Relaxed structures: Si2CSn

One point defect at a time was put into Si2CSn: Si vacancy (next to 1 C); C-on-Si antisite (next to 3 Si and 1 Sn); Sn vacancy. The perfect cell has 28 atoms. Its lattice was held, and the atoms relaxed.

Si2CSn (R3m), relaxed in PBE:
{"group": "R3m", "cell": {"a": 3.722, "c": 18.386}, "sites": [["C", "3a", 0, 0, 0.2589], ["Si", "3a", 0, 0, 0.3623], ["Si", "3a", 0, 0, 0.7432], ["Sn", "3a", 0, 0, 0.8857]]}

A neutral Si vacancy (next to 1 C) in Si2CSn (R3m), 28-atom cell, relaxed in PBE:
{"group": "R3", "cell": {"a": 9.848, "c": 18.386}, "sites": [["C", "3a", 0, 0, 0.5526], ["C", "9b", 0.0495, 0.2408, 0.2112], ["C", "9b", 0.1436, 0.7176, 0.5458], ["Si", "3a", 0, 0, 0.0296], ["Si", "9b", 0.0344, 0.1812, 0.6918], ["Si", "9b", 0.0611, 0.2501, 0.3136], ["Si", "9b", 0.1419, 0.7263, 0.6479], ["Si", "9b", 0.148, 0.726, 0.0293], ["Sn", "3a", 0, 0, 0.1731], ["Sn", "9b", 0.0486, 0.2361, 0.8365], ["Sn", "9b", 0.1482, 0.7116, 0.1728]]}

A neutral C-on-Si antisite (next to 3 Si and 1 Sn) in Si2CSn (R3m), 28-atom cell, relaxed in PBE:
{"group": "R3", "cell": {"a": 9.848, "c": 18.386}, "sites": [["C", "3a", 0, 0, 0.2604], ["C", "3a", 0, 0, 0.7343], ["C", "9b", 0.0489, 0.2362, 0.9229], ["C", "9b", 0.1479, 0.7117, 0.263], ["Si", "3a", 0, 0, 0.3635], ["Si", "9b", 0.0541, 0.2468, 0.4085], ["Si", "9b", 0.0546, 0.2381, 0.0275], ["Si", "9b", 0.1433, 0.7232, 0.7437], ["Si", "9b", 0.1669, 0.7062, 0.3672], ["Sn", "3a", 0, 0, 0.8742], ["Sn", "9b", 0.0459, 0.2374, 0.5518], ["Sn", "9b", 0.1388, 0.7096, 0.8878]]}

A neutral Sn vacancy in Si2CSn (R3m), 28-atom cell, spin-polarized, relaxed in PBE:
{"group": "R3", "cell": {"a": 9.848, "c": 18.386}, "sites": [["C", "3a", 0, 0, 0.2565], ["C", "9b", 0.053, 0.4433, 0.5969], ["C", "9b", 0.141, 0.7092, 0.2584], ["Si", "3a", 0, 0, 0.3586], ["Si", "3a", 0, 0, 0.7578], ["Si", "9b", 0.0482, 0.2363, 0.0268], ["Si", "9b", 0.0517, 0.2395, 0.4089], ["Si", "9b", 0.1393, 0.7157, 0.7421], ["Si", "9b", 0.1531, 0.7127, 0.3611], ["Sn", "9b", 0.0442, 0.2355, 0.5515], ["Sn", "9b", 0.1409, 0.7111, 0.8848]]}
